Crystal record: W4Ge3Si5 (Amm2)

The starting structure is that of WSi2 (I4/mmm), with 3/8 of the Si replaced by Ge in one ordered arrangement.

How was it computed?
Structure relaxed by PBEsol in the program GPAW. Relaxed separately: the machine-learned potential PET-OMat-S and rSCAN (GPAW).

Computing times, on virtual CPUs of a shared server
Method | k-points | One run
PBEsol (GPAW) | 4×8×8 | 2 min on 4 CPUs
rSCAN (GPAW) | 4×8×8 | 3.3 min on 8 CPUs
PET-OMat-S | n/a | under 1 s on 1 CPU
One run is the wall time to compute the 12-atom cell from scratch, at fixed geometry with those k-points, plus any analysis of its bands, orbitals and charges, which differs between methods.

The density of states is a broadened average over interpolated bands, and can be 20% or more from the value at the Fermi level itself. The k-mesh alone can make changes of about 3% in the density of states, so its trend here is hardly resolved.

Where are the atoms?
Orthorhombic, Amm2 (No. 38), with a = 9.178 Å, b = 4.590 Å, c = 7.965 Å
Si 4c (0.246, 0, 0.336), 2a (0, 0, 0.163), 2a (0, 0, 0.836), 2b (1/2, 0, 0.838)
Ge 4c (0.250, 0, 0.666), 2b (1/2, 0, 0.166)
W 4c (0.248, 0, 0.999), 2a (0, 0, 0.496), 2b (1/2, 0, 0.497)

What does the calculation predict?
Property | Method and value
Formation energy (eV/atom) | PBEsol gives −0.268, PET-OMat-S gives −0.149
Bulk modulus (GPa) | PET-OMat-S gives 196
Density of states within 0.4 eV of E_F (states/eV per atom) | PBEsol gives 0.17, rSCAN gives 0.13

What is known of its stability?
At 0 K, PET-OMat-S finds no imaginary vibration in a supercell of 48 atoms.